Relaxed structures: NiCu

In NiCu, a fraction x of the Cu atoms was replaced by Mn. Every composition used one cell of 8 atoms with 4 of these sites, and the atoms and the lattice relaxed.

NiCu (Pmmn), spin-polarized, relaxed in r2SCAN:
{"group": "Pmmn", "origin": 2, "cell": {"a": 2.494, "b": 3.496, "c": 5.015}, "sites": [["Cu", "2a", 0.25, 0.25, 0.3745], ["Ni", "2a", 0.25, 0.25, 0.8831]]}

NiCu (Pmmn), spin-polarized, relaxed in PBEsol:
{"group": "Pmmn", "origin": 2, "cell": {"a": 2.473, "b": 3.512, "c": 4.969}, "sites": [["Cu", "2a", 0.25, 0.25, 0.3736], ["Ni", "2a", 0.25, 0.25, 0.8812]]}

NiCu (Pmmn), spin-polarized, relaxed in HISS (doubtful):
{"group": "Pmmn", "origin": 2, "cell": {"a": 2.561, "b": 3.687, "c": 5.125}, "sites": [["Cu", "2a", 0.25, 0.25, 0.3762], ["Ni", "2a", 0.25, 0.25, 0.875]]}

NiCu (Pmmn), spin-polarized, relaxed in HSE06 (doubtful):
{"group": "Pmmn", "origin": 2, "cell": {"a": 2.55, "b": 3.613, "c": 5.123}, "sites": [["Cu", "2a", 0.25, 0.25, 0.3752], ["Ni", "2a", 0.25, 0.25, 0.8778]]}

Ni4MnCu3 (Fmm2), spin-polarized, relaxed in PBEsol:
{"group": "Fmm2", "cell": {"a": 4.992, "b": 7.059, "c": 9.951}, "sites": [["Cu", "4a", 0, 0, 0.1867], ["Cu", "8b", 0.25, 0.25, 0.3152], ["Mn", "4a", 0, 0, 0.6829], ["Ni", "4a", 0, 0, 0.439], ["Ni", "4a", 0, 0, 0.9389], ["Ni", "8b", 0.25, 0.25, 0.061]]}

Ni2MnCu (C2/c), spin-polarized, not the ground state, relaxed in PBEsol:
{"group": "C2/c", "cell": {"a": 5.025, "b": 9.941, "c": 4.358, "beta": 124.84}, "sites": [["Cu", "4e", 0, 0.1848, 0.75], ["Mn", "4e", 0, 0.3209, 0.25], ["Ni", "4e", 0, 0.0638, 0.25], ["Ni", "4e", 0, 0.4354, 0.75]]}

Ni2MnCu (C2/c), spin-polarized, not the ground state, relaxed in HISS (doubtful):
{"group": "C2/c", "cell": {"a": 5.337, "b": 10.516, "c": 4.605, "beta": 124.68}, "sites": [["Cu", "4e", 0, 0.0656, 0.75], ["Mn", "4e", 0, 0.4278, 0.25], ["Ni", "4e", 0, 0.1851, 0.25], ["Ni", "4e", 0, 0.3056, 0.75]]}

Ni2MnCu (C2/c), spin-polarized, not the ground state, relaxed in HSE06:
{"group": "C2/c", "cell": {"a": 5.332, "b": 10.376, "c": 4.493, "beta": 126.31}, "sites": [["Cu", "4e", 0, 0.1809, 0.75], ["Mn", "4e", 0, 0.32, 0.25], ["Ni", "4e", 0, 0.0617, 0.25], ["Ni", "4e", 0, 0.4383, 0.75]]}

Ni4Mn3Cu (Fmm2), spin-polarized, relaxed in PBEsol (doubtful):
{"group": "Fmm2", "cell": {"a": 5.08, "b": 6.909, "c": 10.039}, "sites": [["Cu", "4a", 0, 0, 0.3164], ["Mn", "4a", 0, 0, 0.8136], ["Mn", "8b", 0.25, 0.25, 0.1848], ["Ni", "4a", 0, 0, 0.0614], ["Ni", "4a", 0, 0, 0.562], ["Ni", "8b", 0.25, 0.25, 0.4385]]}

NiMn (Pmmn), relaxed in r2SCAN:
{"group": "Pmmn", "origin": 2, "cell": {"a": 2.39, "b": 3.528, "c": 4.911}, "sites": [["Mn", "2a", 0.25, 0.25, 0.3791], ["Ni", "2a", 0.25, 0.25, 0.8759]]}

NiMn (Pmmn), relaxed in PBEsol:
{"group": "Pmmn", "origin": 2, "cell": {"a": 2.391, "b": 3.509, "c": 4.901}, "sites": [["Mn", "2a", 0.25, 0.25, 0.3797], ["Ni", "2a", 0.25, 0.25, 0.8754]]}

NiMn (Pmmn), relaxed in HISS:
{"group": "Pmmn", "origin": 2, "cell": {"a": 2.328, "b": 3.627, "c": 4.813}, "sites": [["Mn", "2a", 0.25, 0.25, 0.3799], ["Ni", "2a", 0.25, 0.25, 0.877]]}
